YRhC2 (Amm2)

The starting structure is a calculated one from the Alexandria database (agm002139658).

How was it computed?
Structure relaxed by r2SCAN in our DFT code. Relaxed separately: PBEsol (our DFT code).

Computing times, on virtual CPUs of a shared AMD EPYC server
Method | k-points | One run
r2SCAN (our DFT code) | 11×10×10 | 41 s on 1 CPU
PBEsol (our DFT code) | 11×10×10 | 28 s on 1 CPU
SCAN (GPAW) | 11×10×10 | not given
SCAN+rVV10 (VASP) | 11×10×10 | not given
HSE06 (our DFT code) | 9×8×8 | 1.7 min on 2 CPUs
HISS (our DFT code) | 9×8×8 | 1.8 min on 2 CPUs
RPA@r2SCAN (VASP) | n/a | not given
PBEsol+DMFT (w2dynamics) | 14×12×12 | not given
One run is the wall time to compute the 4-atom cell from scratch, at fixed geometry with those k-points, plus any analysis of its bands, orbitals and charges, which differs between methods. The RPA's time for a cell covers about twenty starts of its program, on the primitive cell and several k-meshes, which count as one run. DMFT's k-points and times are for primitive cells, which can have fewer atoms, and one run covers its bands and all the iterations of its loop.

The formation energy's elemental references include diamond-cubic C. The plasma energy is the unscreened one, from the bands' slopes on the Fermi surface, which was sampled on a fine grid of its own, and not on the k-mesh. It is not the plasmon's energy, which is shifted by transitions between bands. Among metals that have been measured, Drude fits to optical data mostly come within 10% of such values for simple and noble metals. They are up to about 40% lower for transition metals and their compounds, and lower still for strongly correlated ones. The mean over directions is a root mean square. The resistivity is only the part that phonons cause in a perfect, ordered crystal, by the Boltzmann equation with harmonic phonons and no thermal expansion. In tests, half of 74 compounds measured 1.1 to 2 times r2SCAN's value, or 1.2 to 2.1 times PBEsol's, in part from their defects. A quarter measured more, carbides often several times as much, and a few about a third less than was computed. The mean over directions is the inverse of the mean conductivity, and is near a polycrystal's value.

What does the calculation predict?
Formation energy (eV/atom): r2SCAN gives −0.501, PBEsol gives −0.384
Volume per atom (Å³): r2SCAN gives 13.33, PBEsol gives 12.97
Resistivity from phonons at 300 K (mean over directions), in μΩ cm: r2SCAN gives 48.6, PBEsol gives 39.9
Drude plasma energy (mean over directions), in eV: r2SCAN gives 2.48, PBEsol gives 2.62

It has no band gap in r2SCAN. It has none in HSE06 or HISS either. Dynamical mean-field theory (PBEsol+DMFT in w2dynamics; U = 4.5 eV and J = 0.67 eV on Rh d) describes the paramagnet at 600 K. Such results depend on U and J. The paramagnet is a Fermi liquid. It has a mass enhancement of 1.0 and no large unscreened d moment.

What is known of its stability?
At 0 K, r2SCAN finds no imaginary vibration in a supercell of 256 atoms. The RPA's numerical error is about 5 meV per atom in a crystal with a clear gap and 15 in one without, or at times three times that, so it doesn't resolve smaller differences. In RPA@r2SCAN (VASP), at the r2SCAN geometry, this crystal's formation energy from the elements is −0.414 eV/atom.

Where are the atoms?
data_YRhC2
_symmetry_space_group_name_H-M 'Amm2'
_symmetry_Int_Tables_number 38
_cell_length_a 3.519
_cell_length_b 4.666
_cell_length_c 6.496
_cell_angle_alpha 90
_cell_angle_beta 90
_cell_angle_gamma 90
loop_
_atom_site_label
_atom_site_fract_x
_atom_site_fract_y
_atom_site_fract_z
C1 0.5 0.144 0.312
Y1 0 0 0.9992
Rh1 0.5 0 0.6233